Relaxed structures: Ti2RuRh

One point defect at a time was put into Ti2RuRh: Ti vacancy; Ru vacancy; H interstitial. The perfect cell has 32 atoms. Its lattice was held, and the atoms relaxed.

Ti2RuRh (Fm-3m), relaxed in r2SCAN:
{"group": "Fm-3m", "cell": {"a": 6.15}, "sites": [["Rh", "4b", 0, 0, 0.5], ["Ru", "4a", 0, 0, 0], ["Ti", "8c", 0.25, 0.25, 0.25]]}

Ti2RuRh (Fm-3m), relaxed in PBEsol:
{"group": "Fm-3m", "cell": {"a": 6.112}, "sites": [["Rh", "4b", 0, 0, 0.5], ["Ru", "4a", 0, 0, 0], ["Ti", "8c", 0.25, 0.25, 0.25]]}

Ti2RuRh (Fm-3m), relaxed in r2SCAN+rVV10:
{"group": "Fm-3m", "cell": {"a": 6.133}, "sites": [["Rh", "4b", 0, 0, 0.5], ["Ru", "4a", 0, 0, 0], ["Ti", "8c", 0.25, 0.25, 0.25]]}

A neutral Ti vacancy in Ti2RuRh (Fm-3m), 32-atom cell, relaxed in r2SCAN:
{"group": "F-43m", "cell": {"a": 12.3}, "sites": [["Rh", "16e", 0.1227, 0.1227, 0.3773], ["Rh", "16e", 0.1248, 0.1248, 0.8752], ["Ru", "16e", 0.1248, 0.1248, 0.6248], ["Ru", "16e", 0.1264, 0.1264, 0.1264], ["Ti", "4b", 0, 0, 0.5], ["Ti", "4c", 0.25, 0.25, 0.25], ["Ti", "4d", 0.25, 0.25, 0.75], ["Ti", "24f", 0, 0, 0.2423], ["Ti", "24g", 0.0009, 0.25, 0.25]]}

A neutral Ti vacancy in Ti2RuRh (Fm-3m), 32-atom cell, relaxed in PBEsol:
{"group": "F-43m", "cell": {"a": 12.223}, "sites": [["Rh", "16e", 0.123, 0.123, 0.377], ["Rh", "16e", 0.1244, 0.3756, 0.6244], ["Ru", "16e", 0.1247, 0.1247, 0.6247], ["Ru", "16e", 0.126, 0.126, 0.126], ["Ti", "4b", 0, 0, 0.5], ["Ti", "4c", 0.25, 0.25, 0.25], ["Ti", "4d", 0.25, 0.25, 0.75], ["Ti", "24f", 0, 0, 0.2428], ["Ti", "24g", 0.0008, 0.25, 0.25]]}

A neutral Ti vacancy in Ti2RuRh (Fm-3m), 32-atom cell, relaxed in r2SCAN+rVV10:
{"group": "F-43m", "cell": {"a": 12.265}, "sites": [["Rh", "16e", 0.1228, 0.1228, 0.3772], ["Rh", "16e", 0.1246, 0.1246, 0.8754], ["Ru", "16e", 0.1248, 0.1248, 0.6248], ["Ru", "16e", 0.1263, 0.1263, 0.1263], ["Ti", "4b", 0, 0, 0.5], ["Ti", "4c", 0.25, 0.25, 0.25], ["Ti", "4d", 0.25, 0.25, 0.75], ["Ti", "24f", 0, 0, 0.2424], ["Ti", "24g", 0.0008, 0.25, 0.25]]}

A neutral Ru vacancy in Ti2RuRh (Fm-3m), 32-atom cell, relaxed in r2SCAN:
{"group": "Fm-3m", "cell": {"a": 12.3}, "sites": [["Rh", "8c", 0.25, 0.25, 0.25], ["Rh", "24e", 0, 0, 0.2514], ["Ru", "4b", 0, 0, 0.5], ["Ru", "24d", 0, 0.25, 0.25], ["Ti", "32f", 0.1222, 0.1222, 0.1222], ["Ti", "32f", 0.1256, 0.1256, 0.3744]]}

A neutral Ru vacancy in Ti2RuRh (Fm-3m), 32-atom cell, relaxed in PBEsol:
{"group": "Fm-3m", "cell": {"a": 12.223}, "sites": [["Rh", "8c", 0.25, 0.25, 0.25], ["Rh", "24e", 0, 0, 0.2521], ["Ru", "4b", 0, 0, 0.5], ["Ru", "24d", 0, 0.25, 0.25], ["Ti", "32f", 0.1219, 0.1219, 0.1219], ["Ti", "32f", 0.1258, 0.1258, 0.3742]]}

A neutral Ru vacancy in Ti2RuRh (Fm-3m), 32-atom cell, relaxed in r2SCAN+rVV10:
{"group": "Fm-3m", "cell": {"a": 12.265}, "sites": [["Rh", "8c", 0.25, 0.25, 0.25], ["Rh", "24e", 0, 0, 0.2516], ["Ru", "4b", 0, 0, 0.5], ["Ru", "24d", 0, 0.25, 0.25], ["Ti", "32f", 0.122, 0.122, 0.122], ["Ti", "32f", 0.1257, 0.1257, 0.3743]]}

A neutral H interstitial in Ti2RuRh (Fm-3m), 32-atom cell, relaxed in r2SCAN:
{"group": "I4mm", "cell": {"a": 8.698, "c": 12.3}, "sites": [["H", "2a", 0, 0, 0.6274], ["Rh", "2a", 0, 0, 0.2455], ["Rh", "2a", 0, 0, 0.7736], ["Rh", "4b", 0, 0.5, 0.2458], ["Rh", "8c", 0.2493, 0.2493, 0.9968], ["Ru", "2a", 0, 0, 0.0043], ["Ru", "2a", 0, 0, 0.4837], ["Ru", "4b", 0, 0.5, 0.4983], ["Ru", "8c", 0.25, 0.25, 0.2474], ["Ti", "8d", 0, 0.2438, 0.6228], ["Ti", "8d", 0, 0.251, 0.3707], ["Ti", "8d", 0, 0.252, 0.1227], ["Ti", "8d", 0, 0.2531, 0.8746]]}

A neutral H interstitial in Ti2RuRh (Fm-3m), 32-atom cell, relaxed in PBEsol:
{"group": "I4mm", "cell": {"a": 8.643, "c": 12.223}, "sites": [["H", "2a", 0, 0, 0.6269], ["Rh", "2a", 0, 0, 0.245], ["Rh", "2a", 0, 0, 0.7729], ["Rh", "4b", 0, 0.5, 0.2457], ["Rh", "8c", 0.2495, 0.2495, 0.997], ["Ru", "2a", 0, 0, 0.0039], ["Ru", "2a", 0, 0, 0.4824], ["Ru", "4b", 0, 0.5, 0.4985], ["Ru", "8c", 0.2498, 0.2498, 0.7477], ["Ti", "8d", 0, 0.2434, 0.6228], ["Ti", "8d", 0, 0.2512, 0.3706], ["Ti", "8d", 0, 0.2522, 0.1228], ["Ti", "8d", 0, 0.2536, 0.8749]]}

A neutral H interstitial in Ti2RuRh (Fm-3m), 32-atom cell, relaxed in r2SCAN+rVV10:
{"group": "I4mm", "cell": {"a": 8.673, "c": 12.265}, "sites": [["H", "2a", 0, 0, 0.6274], ["Rh", "2a", 0, 0, 0.2454], ["Rh", "2a", 0, 0, 0.7735], ["Rh", "4b", 0, 0.5, 0.2457], ["Rh", "8c", 0.2493, 0.2493, 0.9968], ["Ru", "2a", 0, 0, 0.0042], ["Ru", "2a", 0, 0, 0.4836], ["Ru", "4b", 0, 0.5, 0.4983], ["Ru", "8c", 0.25, 0.25, 0.2475], ["Ti", "8d", 0, 0.2435, 0.6228], ["Ti", "8d", 0, 0.251, 0.3706], ["Ti", "8d", 0, 0.2521, 0.1227], ["Ti", "8d", 0, 0.2532, 0.8747]]}
